Monoclinic AgAlTeSe from first principles

This crystal was built from AgAlTe2 (Pmn21) by replacing 50% of the Te by Se in an ordered pattern.

We optimised the atoms and lattice with plane-wave r2SCAN in our DFT code, keeping the symmetry. For comparison we relaxed it with PBEsol (our DFT code) and the machine-learned potential PET-MAD-S 1.6.

Computing times, on virtual CPUs of a shared AMD EPYC server
Method | k-points | One run
r2SCAN (our DFT code) | 9×5×6 | 2.9 min on 1 CPU
r2SCAN (VASP) | 9×5×6 | not given
PBEsol (our DFT code) | 9×5×6 | 1.9 min on 1 CPU
r2SCAN+rVV10 (VASP) | 9×5×6 | not given
MS1 (VASP) | 9×5×6 | not given
HSE06 (VASP) | 8×6×6 | not given
PET-MAD-S 1.6 | n/a | under 1 s on 1 CPU
One run is the wall time to compute the 8-atom cell from scratch, at fixed geometry with those k-points, plus any analysis of its bands, orbitals and charges, which differs between methods. HSE06 (VASP) takes its exact exchange from every second k-point along each axis.

The density of states is a broadened average over interpolated bands, and can be 20% or more from the value at the Fermi level itself.

data_AgAlTeSe
_symmetry_space_group_name_H-M 'Pm'
_symmetry_Int_Tables_number 6
_cell_length_a 6.043
_cell_length_b 4.261
_cell_length_c 8.679
_cell_angle_alpha 90
_cell_angle_beta 90.79
_cell_angle_gamma 90
loop_
_atom_site_label
_atom_site_fract_x
_atom_site_fract_y
_atom_site_fract_z
Al1 0.9698 0 0.3717
Al2 0.4396 0.5 0.6283
Ag1 0.0199 0 0.8631
Ag2 0.4739 0.5 0.1419
Te1 0.7106 0 0.6166
Se1 0.2032 0.5 0.3945
Te2 0.7598 0 0.1218
Se2 0.2675 0.5 0.8621

Property | Method and value
Volume per atom (Å³) | r2SCAN gives 27.93, PBEsol gives 27.11, PET-MAD-S 1.6 gives 27.87
Bulk modulus (GPa) | PBEsol gives 46, PET-MAD-S 1.6 gives 45
Density of states within 0.4 eV of E_F (states/eV per atom) | r2SCAN gives 0.06, PBEsol gives 0.09
Shear modulus (GPa) | PBEsol gives 15, PET-MAD-S 1.6 gives 14
Debye temperature from elasticity (K) | PBEsol gives 190, PET-MAD-S 1.6 gives 183

It has no band gap in r2SCAN.

At 0 K, r2SCAN finds no imaginary vibration at the zone centre. Its r2SCAN energy of mixing from AgAlTe2 and AgAlSe2 in the Pmn21 structure is +17 meV/atom.